Relaxed structures: CaSrTi2O6

In CaSrTi2O6, every Ti atom was replaced by Nb or Hf. Each began in the structure of CaSrTi2O6, and the atoms and the lattice relaxed within its symmetry.

CaSrHf2O6 (Pmm2), held on the lattice of CaSrTi2O6, relaxed in PBE:
{"group": "Pmm2", "cell": {"a": 3.878, "b": 7.755, "c": 4.078}, "sites": [["Ca", "1d", 0.5, 0.5, 0.6655], ["Hf", "2g", 0, 0.2525, 0.1025], ["O", "1a", 0, 0, 0.0412], ["O", "1b", 0, 0.5, 0.9964], ["O", "2g", 0, 0.2474, 0.5758], ["O", "2h", 0.5, 0.2581, 0.0223], ["Sr", "1c", 0.5, 0, 0.6158]]}
